Relaxed structures: Cd4HgTe2Se3

Biaxial strain was applied to Cd4HgTe2Se3 in the (100) plane. Positive strain is tensile. Indices refer to the conventional cell of the ordered crystal (Cm). The atoms and the rest of the lattice relaxed, so that the only stress is the imposed one.

Cd4HgTe2Se3 (Cm), relaxed in r2SCAN (VASP):
{"group": "Cm", "cell": {"a": 7.742, "b": 4.47, "c": 18.404, "beta": 98.06}, "sites": [["Cd", "2a", 0.003, 0, 0.0092], ["Cd", "2a", 0.0982, 0.5, 0.7947], ["Cd", "2a", 0.2017, 0, 0.6051], ["Cd", "2a", 0.297, 0.5, 0.3909], ["Hg", "2a", 0.4001, 0, 0.2002], ["Se", "2a", 0.0497, 0.5, 0.649], ["Se", "2a", 0.2485, 0.5, 0.2454], ["Se", "2a", 0.3508, 0, 0.0525], ["Te", "2a", 0.1499, 0, 0.4495], ["Te", "2a", 0.4512, 0.5, 0.8534]]}

Cd4HgTe2Se3 (Cm), -1.5% biaxial strain in the (100) plane, relaxed in r2SCAN (VASP):
{"group": "Cm", "cell": {"a": 7.859, "b": 4.402, "c": 18.133, "beta": 98.43}, "sites": [["Cd", "2a", 0.0058, 0, 0.0102], ["Cd", "2a", 0.1007, 0.5, 0.7952], ["Cd", "2a", 0.2033, 0, 0.6059], ["Cd", "2a", 0.2992, 0.5, 0.3914], ["Hg", "2a", 0.4022, 0, 0.201], ["Se", "2a", 0.0472, 0.5, 0.6482], ["Se", "2a", 0.2458, 0.5, 0.2445], ["Se", "2a", 0.3493, 0, 0.0518], ["Te", "2a", 0.1475, 0, 0.4489], ["Te", "2a", 0.4491, 0.5, 0.853]]}

Cd4HgTe2Se3 (Cm), -1.5% biaxial strain in the (100) plane, relaxed in PBEsol (VASP):
{"group": "Cm", "cell": {"a": 7.791, "b": 4.363, "c": 17.986, "beta": 98.4}, "sites": [["Cd", "2a", 0.0057, 0, 0.01], ["Cd", "2a", 0.1008, 0.5, 0.7951], ["Cd", "2a", 0.2034, 0, 0.6059], ["Cd", "2a", 0.2994, 0.5, 0.3913], ["Hg", "2a", 0.4023, 0, 0.2013], ["Se", "2a", 0.0471, 0.5, 0.648], ["Se", "2a", 0.2457, 0.5, 0.2445], ["Se", "2a", 0.3492, 0, 0.0519], ["Te", "2a", 0.1474, 0, 0.4491], ["Te", "2a", 0.4489, 0.5, 0.8529]]}

Cd4HgTe2Se3 (Cm), +1.5% biaxial strain in the (100) plane, relaxed in r2SCAN (VASP):
{"group": "Cm", "cell": {"a": 7.63, "b": 4.536, "c": 18.684, "beta": 97.82}, "sites": [["Cd", "2a", 0.0001, 0, 0.9915], ["Cd", "2a", 0.2048, 0, 0.6095], ["Cd", "2a", 0.3005, 0.5, 0.3956], ["Cd", "2a", 0.404, 0, 0.2058], ["Hg", "2a", 0.1013, 0.5, 0.8005], ["Se", "2a", 0.1483, 0.5, 0.9468], ["Se", "2a", 0.2488, 0, 0.7538], ["Se", "2a", 0.4485, 0, 0.3502], ["Te", "2a", 0.0465, 0, 0.1462], ["Te", "2a", 0.3473, 0.5, 0.55]]}

Cd4HgTe2Se3 (Cm), +1.5% biaxial strain in the (100) plane, relaxed in PBEsol (VASP):
{"group": "Cm", "cell": {"a": 7.558, "b": 4.496, "c": 18.534, "beta": 97.77}, "sites": [["Cd", "2a", 0, 0, 0.9916], ["Cd", "2a", 0.2053, 0, 0.6097], ["Cd", "2a", 0.3001, 0.5, 0.3956], ["Cd", "2a", 0.404, 0, 0.206], ["Hg", "2a", 0.1018, 0.5, 0.8003], ["Se", "2a", 0.1481, 0.5, 0.9466], ["Se", "2a", 0.2489, 0, 0.7537], ["Se", "2a", 0.4481, 0, 0.3503], ["Te", "2a", 0.0462, 0, 0.1462], ["Te", "2a", 0.3475, 0.5, 0.5499]]}

Cd4HgTe2Se3 (Cm), +3% biaxial strain in the (100) plane, relaxed in r2SCAN (VASP):
{"group": "Cm", "cell": {"a": 7.525, "b": 4.604, "c": 18.961, "beta": 97.62}, "sites": [["Cd", "2a", 0.0026, 0, 0.992], ["Cd", "2a", 0.2071, 0, 0.61], ["Cd", "2a", 0.3023, 0.5, 0.3961], ["Cd", "2a", 0.4066, 0, 0.2063], ["Hg", "2a", 0.1023, 0.5, 0.8011], ["Se", "2a", 0.147, 0.5, 0.9462], ["Se", "2a", 0.2461, 0, 0.7531], ["Se", "2a", 0.4467, 0, 0.3496], ["Te", "2a", 0.0444, 0, 0.1459], ["Te", "2a", 0.3449, 0.5, 0.5496]]}

Cd4HgTe2Se3 (Cm), +3% biaxial strain in the (100) plane, relaxed in PBEsol (VASP):
{"group": "Cm", "cell": {"a": 7.452, "b": 4.563, "c": 18.808, "beta": 97.55}, "sites": [["Cd", "2a", 0.0026, 0, 0.9923], ["Cd", "2a", 0.2072, 0, 0.6101], ["Cd", "2a", 0.3023, 0.5, 0.3963], ["Cd", "2a", 0.4066, 0, 0.2064], ["Hg", "2a", 0.1027, 0.5, 0.8009], ["Se", "2a", 0.1469, 0.5, 0.946], ["Se", "2a", 0.2461, 0, 0.753], ["Se", "2a", 0.4465, 0, 0.3496], ["Te", "2a", 0.0443, 0, 0.1459], ["Te", "2a", 0.3448, 0.5, 0.5495]]}

Cd4HgTe2Se3 (Cm), +3% biaxial strain in the (100) plane, other dimensions held, relaxed in r2SCAN (VASP):
{"group": "Cm", "cell": {"a": 7.746, "b": 4.604, "c": 18.961, "beta": 98.29}, "sites": [["Cd", "2a", 0.0958, 0.5, 0.7944], ["Cd", "2a", 0.1993, 0, 0.6044], ["Cd", "2a", 0.2949, 0.5, 0.3907], ["Cd", "2a", 0.4999, 0.5, 0.0084], ["Hg", "2a", 0.3995, 0, 0.1995], ["Se", "2a", 0.0512, 0.5, 0.6499], ["Se", "2a", 0.2514, 0.5, 0.2465], ["Se", "2a", 0.3517, 0, 0.0533], ["Te", "2a", 0.1527, 0, 0.4496], ["Te", "2a", 0.4536, 0.5, 0.8533]]}

Cd4HgTe2Se3 (Cm), +3% biaxial strain in the (100) plane, other dimensions held, relaxed in PBEsol (VASP):
{"group": "Cm", "cell": {"a": 7.674, "b": 4.563, "c": 18.808, "beta": 98.26}, "sites": [["Cd", "2a", 0.0001, 0, 0.0082], ["Cd", "2a", 0.0958, 0.5, 0.7943], ["Cd", "2a", 0.1998, 0, 0.6042], ["Cd", "2a", 0.2944, 0.5, 0.3906], ["Hg", "2a", 0.3988, 0, 0.1998], ["Se", "2a", 0.0517, 0.5, 0.6499], ["Se", "2a", 0.2512, 0.5, 0.2465], ["Se", "2a", 0.352, 0, 0.0534], ["Te", "2a", 0.1525, 0, 0.4496], ["Te", "2a", 0.4537, 0.5, 0.8533]]}
